Relaxed structures: YSc3In3N7

One point defect at a time was put into YSc3In3N7: Y-on-Sc antisite (site 2 of 3); In vacancy (site 1 of 3). The perfect cell has 42 atoms. Its lattice was held, and the atoms relaxed.

YSc3In3N7 (Cm), relaxed in r2SCAN:
{"group": "Cm", "cell": {"a": 14.345, "b": 3.29, "c": 7.953, "beta": 112.32}, "sites": [["In", "2a", 0.0715, 0.5, 0.7169], ["In", "2a", 0.1419, 0, 0.4294], ["In", "2a", 0.3586, 0.5, 0.5736], ["N", "2a", 0.0633, 0.5, 0.2064], ["N", "2a", 0.1425, 0, 0.9255], ["N", "2a", 0.2161, 0.5, 0.6463], ["N", "2a", 0.2912, 0, 0.3625], ["N", "2a", 0.3602, 0.5, 0.0678], ["N", "2a", 0.4275, 0, 0.7955], ["N", "2a", 0.4991, 0.5, 0.4951], ["Sc", "2a", 0.2868, 0, 0.852], ["Sc", "2a", 0.4322, 0, 0.2871], ["Sc", "2a", 0.495, 0.5, 0.9983], ["Y", "2a", 0.214, 0.5, 0.1435]]}

YSc3In3N7 (Cm), relaxed in PBEsol:
{"group": "Cm", "cell": {"a": 14.282, "b": 3.278, "c": 7.903, "beta": 112.33}, "sites": [["In", "2a", 0.0716, 0.5, 0.7174], ["In", "2a", 0.1418, 0, 0.4287], ["In", "2a", 0.3586, 0.5, 0.574], ["N", "2a", 0.0626, 0.5, 0.2044], ["N", "2a", 0.1431, 0, 0.9269], ["N", "2a", 0.2163, 0.5, 0.6467], ["N", "2a", 0.2916, 0, 0.3614], ["N", "2a", 0.3601, 0.5, 0.0677], ["N", "2a", 0.4275, 0, 0.7968], ["N", "2a", 0.4989, 0.5, 0.4945], ["Sc", "2a", 0.2869, 0, 0.8525], ["Sc", "2a", 0.4319, 0, 0.2868], ["Sc", "2a", 0.4951, 0.5, 0.9984], ["Y", "2a", 0.214, 0.5, 0.1438]]}

YSc3In3N7 (Cm), relaxed in r2SCAN+D3(BJ)-ATM:
{"group": "Cm", "cell": {"a": 14.308, "b": 3.282, "c": 7.932, "beta": 112.31}, "sites": [["In", "2a", 0.0715, 0.5, 0.7168], ["In", "2a", 0.1419, 0, 0.4293], ["In", "2a", 0.3586, 0.5, 0.5738], ["N", "2a", 0.0633, 0.5, 0.2063], ["N", "2a", 0.1425, 0, 0.9255], ["N", "2a", 0.2161, 0.5, 0.6463], ["N", "2a", 0.2912, 0, 0.3626], ["N", "2a", 0.3602, 0.5, 0.0678], ["N", "2a", 0.4276, 0, 0.7955], ["N", "2a", 0.4991, 0.5, 0.4951], ["Sc", "2a", 0.2868, 0, 0.8521], ["Sc", "2a", 0.4321, 0, 0.2871], ["Sc", "2a", 0.4951, 0.5, 0.9982], ["Y", "2a", 0.2141, 0.5, 0.1436]]}

A neutral Y-on-Sc antisite (site 2 of 3) in YSc3In3N7 (Cm), 42-atom cell, relaxed in r2SCAN:
42
Lattice="-3.0199 0 7.3574 -7.1725 -4.9349 -0.0001 7.1725 -4.9349 0.0001" pbc="T T T"
Sc 0.055 -6.589 0.029
Sc -7.106 -4.935 0.024
Sc 0.055 -3.281 0.029
N -2.269 -6.579 0.541
N -2.269 -3.291 0.541
N 4.905 -4.935 0.554
Sc -4.56 -6.587 1.084
Sc 2.616 -4.935 1.114
Sc -4.56 -3.283 1.084
N 0.423 -8.234 1.505
N 0.421 -4.935 1.511
N 0.423 -1.636 1.505
In -1.884 -8.23 2.085
In -1.891 -4.935 2.054
In -1.884 -1.64 2.085
N 3.002 -6.581 2.599
N -4.164 -4.935 2.612
N 3.002 -3.289 2.599
In 0.753 -6.592 3.124
In -6.433 -4.935 3.135
In 0.753 -3.277 3.124
N -1.524 -6.641 3.654
N -8.689 -4.935 3.728
N -1.524 -3.229 3.654
In -3.776 -6.587 4.193
In 3.414 -4.935 4.205
In -3.776 -3.283 4.193
N -6.106 -6.585 4.686
N 1.153 -4.935 4.678
N -6.106 -3.285 4.686
Y -1.163 -4.935 5.21
Sc -1.184 -8.256 5.254
Sc -1.184 -1.614 5.254
N -3.301 -8.218 5.849
N -3.301 -1.652 5.849
N -3.371 -4.935 5.867
Y 1.534 -6.592 6.314
Y -5.666 -4.935 6.295
Y 1.534 -3.278 6.314
N -7.994 -4.935 6.846
N -0.797 -6.622 6.9
N -0.797 -3.248 6.9

A neutral Y-on-Sc antisite (site 2 of 3) in YSc3In3N7 (Cm), 42-atom cell, relaxed in PBEsol:
42
Lattice="-3.0044 0 7.3096 -7.1408 -4.9169 -0.0022 7.1408 -4.9169 0.0022" pbc="T T T"
Sc 0.054 -6.565 0.028
Sc -7.076 -4.917 0.021
Sc 0.054 -3.269 0.028
N -2.265 -6.554 0.526
N 4.879 -4.917 0.54
N -2.265 -3.28 0.526
Sc -4.538 -6.562 1.075
Sc 2.604 -4.917 1.103
Sc -4.538 -3.272 1.075
N 0.426 -8.203 1.487
N 0.424 -4.917 1.492
N 0.426 -1.63 1.487
In -1.882 -4.917 2.036
In -1.875 -8.201 2.066
In -1.875 -1.633 2.066
N 2.988 -6.557 2.58
N -4.146 -4.917 2.592
N 2.988 -3.277 2.58
In 0.751 -6.568 3.102
In -6.404 -4.917 3.112
In 0.751 -3.266 3.102
N -1.516 -6.619 3.633
N -1.516 -3.215 3.633
N -8.648 -4.917 3.707
In -3.758 -6.564 4.172
In 3.402 -4.917 4.185
In -3.758 -3.27 4.172
N -6.086 -6.561 4.663
N 1.143 -4.917 4.656
N -6.086 -3.273 4.663
Sc -1.174 -8.225 5.225
Y -1.156 -4.917 5.172
Sc -1.174 -1.609 5.225
N -3.28 -8.188 5.825
N -3.349 -4.917 5.846
N -3.28 -1.646 5.825
Y 1.529 -6.567 6.272
Y -5.638 -4.917 6.252
Y 1.529 -3.267 6.272
N -7.955 -4.917 6.801
N -0.791 -6.597 6.854
N -0.791 -3.236 6.854

A neutral Y-on-Sc antisite (site 2 of 3) in YSc3In3N7 (Cm), 42-atom cell, relaxed in r2SCAN+D3(BJ)-ATM:
42
Lattice="-3.0115 0 7.3386 -7.1538 -4.9234 -0.0006 7.1538 -4.9234 0.0006" pbc="T T T"
Sc 0.053 -6.574 0.029
Sc -7.089 -4.923 0.023
Sc 0.053 -3.273 0.029
N -2.263 -6.563 0.54
N -2.263 -3.284 0.54
N 4.892 -4.923 0.552
Sc -4.547 -6.571 1.081
Sc 2.611 -4.923 1.11
Sc -4.547 -3.276 1.081
N 0.421 -8.214 1.502
N 0.419 -4.923 1.508
N 0.421 -1.632 1.502
In -1.886 -4.923 2.05
In -1.879 -8.211 2.079
In -1.879 -1.635 2.079
N 2.995 -6.566 2.593
N -4.153 -4.923 2.605
N 2.995 -3.281 2.593
In 0.752 -6.577 3.115
In -6.416 -4.923 3.126
In 0.752 -3.27 3.115
N -1.52 -6.625 3.645
N -1.52 -3.222 3.645
N -8.666 -4.923 3.718
In -3.766 -6.572 4.184
In 3.407 -4.923 4.196
In -3.766 -3.275 4.184
N -6.09 -6.569 4.673
N 1.151 -4.923 4.665
N -6.09 -3.277 4.673
Sc -1.179 -8.235 5.241
Y -1.159 -4.923 5.197
Sc -1.179 -1.611 5.241
N -3.292 -8.199 5.834
N -3.292 -1.648 5.834
N -3.362 -4.923 5.853
Y 1.53 -6.576 6.297
Y -5.651 -4.923 6.279
Y 1.53 -3.271 6.297
N -7.972 -4.923 6.829
N -0.794 -6.607 6.883
N -0.794 -3.24 6.883

A neutral In vacancy (site 1 of 3) in YSc3In3N7 (Cm), 42-atom cell, spin-polarized, relaxed in r2SCAN:
41
Lattice="-3.0199 0 7.3574 -7.1725 -4.9349 -0.0001 7.1725 -4.9349 0.0001" pbc="T T T"
Sc 0.093 -6.58 0.116
N 4.908 -4.936 0.55
N -2.265 -3.289 0.55
N -2.253 -6.58 0.595
Sc -4.596 -6.58 1.108
Sc 2.565 -4.944 1.108
Sc -4.607 -3.281 1.108
N 0.424 -8.308 1.414
N 0.424 -4.852 1.414
N 0.414 -1.645 1.506
In -1.793 -8.199 2.13
In -1.793 -4.961 2.13
In -1.816 -1.645 2.06
N 3.13 -6.58 2.549
N -4.178 -4.926 2.598
N 2.994 -3.299 2.598
In -6.426 -4.859 3.131
In 0.746 -3.366 3.131
N -8.674 -4.926 3.704
N -1.501 -3.299 3.704
N -1.628 -6.58 3.772
In -3.807 -6.58 4.219
In 3.372 -4.953 4.17
In -3.8 -3.272 4.17
N -6.1 -6.58 4.69
N 1.066 -4.866 4.767
N -6.107 -3.359 4.767
Sc -1.173 -8.193 5.222
Sc -1.173 -4.967 5.222
Sc -1.16 -1.645 5.241
N -3.316 -8.232 5.839
N -3.316 -4.928 5.839
N -3.318 -1.645 5.777
Y 1.485 -6.58 6.232
Y -5.656 -4.947 6.345
Y 1.516 -3.278 6.345
N -0.819 -6.58 6.856
N -7.98 -4.967 6.851
N -0.808 -3.258 6.851
Sc -10.131 -4.936 7.333
Sc -2.959 -3.289 7.333

A neutral In vacancy (site 1 of 3) in YSc3In3N7 (Cm), 42-atom cell, spin-polarized, relaxed in PBEsol (doubtful):
41
Lattice="-3.0044 0 7.3096 -7.1408 -4.9169 -0.0022 7.1408 -4.9169 0.0022" pbc="T T T"
Sc 0.091 -6.556 0.096
N 4.901 -4.917 0.52
N -2.24 -3.278 0.518
N -2.249 -6.556 0.596
Sc -4.569 -6.556 1.092
Sc 2.566 -4.949 1.117
Sc -4.575 -3.246 1.114
N 0.431 -8.274 1.394
N 0.431 -4.837 1.394
N 0.423 -1.639 1.49
In -1.846 -1.639 2.04
In -1.778 -8.16 2.113
In -1.778 -4.951 2.113
N 3.114 -6.556 2.526
N -4.163 -4.905 2.573
N 2.978 -3.29 2.575
In -6.4 -4.837 3.11
In 0.741 -3.358 3.112
N -8.638 -4.905 3.693
N -1.497 -3.29 3.695
N -1.621 -6.556 3.756
In 3.324 -4.951 4.136
In -3.817 -3.244 4.134
In -3.774 -6.556 4.197
N -6.083 -6.556 4.656
N -6.102 -3.349 4.75
N 1.039 -4.846 4.752
Sc -1.138 -8.169 5.182
Sc -1.138 -4.943 5.182
Sc -1.157 -1.639 5.208
N -3.289 -8.193 5.83
N -3.289 -4.919 5.83
N -3.297 -1.639 5.756
Y 1.482 -6.556 6.178
Y -5.626 -4.929 6.3
Y 1.515 -3.266 6.302
N -0.801 -6.556 6.823
N -7.943 -4.957 6.805
N -0.802 -3.238 6.807
Sc -10.091 -4.916 7.286
Sc -2.95 -3.279 7.288

A neutral In vacancy (site 1 of 3) in YSc3In3N7 (Cm), 42-atom cell, spin-polarized, relaxed in r2SCAN+D3(BJ)-ATM:
41
Lattice="-3.0115 0 7.3386 -7.1538 -4.9234 -0.0006 7.1538 -4.9234 0.0006" pbc="T T T"
Sc 0.091 -6.565 0.115
N 4.894 -4.925 0.549
N -2.26 -3.281 0.549
N -2.249 -6.565 0.591
Sc -4.58 -6.565 1.104
Sc 2.56 -4.932 1.105
Sc -4.594 -3.274 1.104
N 0.423 -8.286 1.413
N 0.423 -4.843 1.413
N 0.413 -1.641 1.502
In -1.787 -8.179 2.125
In -1.787 -4.95 2.125
In -1.812 -1.641 2.055
N 3.114 -6.565 2.546
N -4.165 -4.915 2.591
N 2.989 -3.29 2.591
In -6.409 -4.849 3.12
In 0.745 -3.357 3.121
N -8.653 -4.916 3.695
N -1.499 -3.289 3.695
N -1.619 -6.565 3.762
In -3.794 -6.565 4.209
In 3.362 -4.941 4.162
In -3.792 -3.265 4.161
N -6.085 -6.565 4.676
N 1.063 -4.857 4.752
N -6.091 -3.349 4.752
Sc -1.167 -8.173 5.208
Sc -1.167 -4.956 5.208
Sc -1.156 -1.641 5.228
N -3.307 -8.212 5.826
N -3.307 -4.917 5.826
N -3.309 -1.641 5.766
Y 1.482 -6.565 6.217
Y -5.641 -4.935 6.326
Y 1.513 -3.271 6.327
N -0.815 -6.565 6.838
N -7.958 -4.954 6.833
N -0.804 -3.252 6.834
Sc -10.106 -4.925 7.314
Sc -2.952 -3.281 7.315
